Relaxed structures: RbSe

In RbSe, every Rb atom was replaced by K or Cs. Each began in the structure of RbSe, and the atoms and the lattice relaxed within its symmetry.

RbSe (P-6m2), relaxed in r2SCAN (VASP):
{"group": "P-6m2", "cell": {"a": 5.49, "c": 6.011}, "sites": [["Rb", "1a", 0, 0, 0], ["Rb", "1d", "1/3", "2/3", 0.5], ["Se", "2i", "2/3", "1/3", 0.2024]]}

RbSe (P-6m2), relaxed in PBEsol (VASP):
{"group": "P-6m2", "cell": {"a": 5.435, "c": 5.797}, "sites": [["Rb", "1a", 0, 0, 0], ["Rb", "1d", "1/3", "2/3", 0.5], ["Se", "2i", "2/3", "1/3", 0.2106]]}

RbSe (P-6m2), relaxed in PBEsol+D3(BJ) (Quantum ESPRESSO):
{"group": "P-6m2", "cell": {"a": 5.33, "c": 5.58}, "sites": [["Rb", "1a", 0, 0, 0], ["Rb", "1d", "1/3", "2/3", 0.5], ["Se", "2i", "2/3", "1/3", 0.2188]]}

KSe (P-6m2), relaxed in r2SCAN (VASP) (doubtful: two programs disagree under PBEsol):
{"group": "P-6m2", "cell": {"a": 5.218, "c": 5.898}, "sites": [["K", "1a", 0, 0, 0], ["K", "1d", "1/3", "2/3", 0.5], ["Se", "2i", "2/3", "1/3", 0.2065]]}

KSe (P-6m2), relaxed in PBEsol (VASP) (doubtful: two programs disagree under PBEsol):
{"group": "P-6m2", "cell": {"a": 5.187, "c": 5.701}, "sites": [["K", "1a", 0, 0, 0], ["K", "1d", "1/3", "2/3", 0.5], ["Se", "2i", "2/3", "1/3", 0.2148]]}

KSe (P-6m2), relaxed in PBEsol+D3(BJ) (Quantum ESPRESSO):
{"group": "P-6m2", "cell": {"a": 5.064, "c": 5.509}, "sites": [["K", "1a", 0, 0, 0], ["K", "1d", "1/3", "2/3", 0.5], ["Se", "2i", "2/3", "1/3", 0.2225]]}

CsSe (P-6m2), relaxed in r2SCAN (VASP):
{"group": "P-6m2", "cell": {"a": 5.809, "c": 6.084}, "sites": [["Cs", "1a", 0, 0, 0], ["Cs", "1d", "1/3", "2/3", 0.5], ["Se", "2i", "2/3", "1/3", 0.1991]]}

CsSe (P-6m2), relaxed in PBEsol (VASP):
{"group": "P-6m2", "cell": {"a": 5.72, "c": 5.841}, "sites": [["Cs", "1a", 0, 0, 0], ["Cs", "1d", "1/3", "2/3", 0.5], ["Se", "2i", "2/3", "1/3", 0.2078]]}

KSe (P-6m2), held on the lattice of RbSe, relaxed in r2SCAN (VASP):
{"group": "P-6m2", "cell": {"a": 5.49, "c": 6.012}, "sites": [["K", "1a", 0, 0, 0], ["K", "1d", "1/3", "2/3", 0.5], ["Se", "2i", "2/3", "1/3", 0.2028]]}

KSe (P-6m2), held on the lattice of RbSe, relaxed in PBEsol (VASP):
{"group": "P-6m2", "cell": {"a": 5.435, "c": 5.797}, "sites": [["K", "1a", 0, 0, 0], ["K", "1d", "1/3", "2/3", 0.5], ["Se", "2i", "2/3", "1/3", 0.2112]]}
